C4Br2F6Te (C2/c)

This crystal was built from C4Cl2F6Te (C2/c) by replacing Cl by Br.

Method
Our DFT code relaxed the cell in r2SCAN+D3(BJ), with our DFT code's soft PAW datasets, plane waves to 500 eV, Gaussian smearing of 0.02 eV. A copy was also relaxed with the hybrid HSE06+D3(BJ) (our DFT code) and rVV10 (our DFT code).

Computing times, on virtual CPUs of a shared AMD EPYC server
Method | k-points | One run
r2SCAN+D3(BJ) (our DFT code) | 3×3×2 | 64 s on 1 CPU
r2SCAN+D3(BJ) (VASP) | 3×3×2 | not given
rVV10 (our DFT code) | 3×3×2 | 53 s on 1 CPU
r2SCAN+D4 (our DFT code) | 3×3×2 | 30 s on 1 CPU
HSE06+D3(BJ) (our DFT code) | 2×2×2 | 68 s on 2 CPUs
One run is the wall time to compute the 26-atom cell from scratch, at fixed geometry with those k-points, plus any analysis of its bands, orbitals and charges, which differs between methods. Semilocal runs correct the energies, forces and stresses of HSE06+D3(BJ) (our DFT code) for a coarse k-mesh, and a single run's time leaves them out.

Spin-orbit coupling is left out of the properties listed below, though the crystal holds Te. The formation energy's elemental references include the Br2 molecule and diamond-cubic C. HSE06+D3(BJ) (our DFT code): In tests on layered crystals, this functional made a layer's own lattice about 1% too small, and put the layers about 3% too close. The HSE06+D3(BJ) k-mesh is coarse, which can put its gap about 0.05 eV off.

Properties
Band gap (eV): r2SCAN+D3(BJ) gives 2.81, HSE06+D3(BJ) gives 3.64, rVV10 gives 2.24
Formation energy (eV/atom): r2SCAN+D3(BJ) gives −0.876, HSE06+D3(BJ) gives −0.824, rVV10 gives −0.836
Volume per atom (Å³): r2SCAN+D3(BJ) gives 18.33, HSE06+D3(BJ) gives 18.60, rVV10 gives 18.12
Bulk modulus (GPa): rVV10 gives 11

In r2SCAN+D3(BJ) the gap is direct; the valence edge is mainly Br p and C p; the conduction edge is mainly Te p and Br p. TASK in the program GPAW has no result, as it didn't converge within the allowed steps. The hybrid M06-SX in the program VASP has no result, as it failed a test of convergence.

Stability
At 0 K, rVV10 finds no imaginary vibration at the zone centre, though the machine-learned potential SevenNet-0+D3(BJ) finds it unstable, with imaginary vibration at the zone centre (down to 35i cm⁻¹).

Structure
The crystal is monoclinic, C2/c (No. 15), with a = 9.403 Å, b = 11.467 Å, c = 9.165 Å, β = 105.3°. Its sites are C 8f (0.229, 0.2008, 0.301), 8f (0.374, 0.2082, 0.319); F 8f (0.147, 0.1149, 0.233), 8f (0.053, 0.1989, 0.611), 8f (0.153, 0.2805, 0.349); Br 8f (0.183, 0.4140, 0.031); Te 4e (0, 0.5766, 1/4).